Computed properties of WTi2VC4 (R3m)

The starting structure is that of WTi3C4 (R-3m), with 1/3 of the Ti replaced by V in one ordered arrangement.

How was it computed?
The geometry is from r2SCAN (our DFT code, 500 eV cutoff) under symmetry constraints. Single-point runs followed with the hybrid HSE06 (our DFT code). Values from PBEsol (our DFT code) and the machine-learned potential MACE-MPA-0 follow a separate relaxation.

Computing times, on virtual CPUs of a shared AMD EPYC server
Method | k-points | One run
r2SCAN (our DFT code) | 13×13×13 | 2.1 min on 1 CPU
r2SCAN (VASP) | 13×13×13 | not given
PBEsol (our DFT code) | 13×13×13 | 65 s on 1 CPU
TM (VASP) | 13×13×13 | not given
r2SCAN+SOC (our DFT code) | 13×13×13 | 2.9 min on 2 CPUs
HSE06 (our DFT code) | 11×11×11 | 65 s on 12 CPUs
MACE-MPA-0 | n/a | under 1 s on 1 CPU
One run is the wall time to compute the 8-atom cell from scratch, at fixed geometry with those k-points, plus any analysis of its bands, orbitals and charges, which differs between methods.

The formation energy's elemental references include diamond-cubic C. HSE06 tends to make a metal's bands too wide and its moments too large, so a GGA is often nearer to measurement. The density of states is a broadened average over interpolated bands, and can be 20% or more from the value at the Fermi level itself.

What does the calculation predict?
Property | r2SCAN | HSE06 | PBEsol | MACE-MPA-0
Formation energy (eV/atom) | −0.660 | n/a | −0.599 | −0.551
Volume per atom (Å³) | 9.87 | n/a | 9.68 | 9.90
Bulk modulus (GPa) | n/a | n/a | 310 | 317
Density of states at E_F (states/eV per atom) | 0.41 | 0.32 | 0.42 | n/a
Shear modulus (GPa) | n/a | n/a | 211 | 192
Debye temperature from elasticity (K) | n/a | n/a | 788 | 758

It has no band gap in r2SCAN, and the states at the Fermi level are mainly V d, W d and Ti d. It has none in HSE06 either.

What is known of its stability?
At 0 K, MACE-MPA-0 finds no imaginary vibration in a supercell of 32 atoms.

Where are the atoms?
data_WTi2VC4
_symmetry_space_group_name_H-M 'R3m'
_symmetry_Int_Tables_number 160
_cell_length_a 3.033
_cell_length_b 3.033
_cell_length_c 29.752
_cell_angle_alpha 90
_cell_angle_beta 90
_cell_angle_gamma 120
loop_
_atom_site_label
_atom_site_fract_x
_atom_site_fract_y
_atom_site_fract_z
C1 0 0 0.1257
C2 0 0 0.3744
C3 0 0 0.6226
C4 0 0 0.877
Ti1 0 0 0.5014
Ti2 0 0 0.7507
V1 0 0 0.2497
W1 0 0 0.9985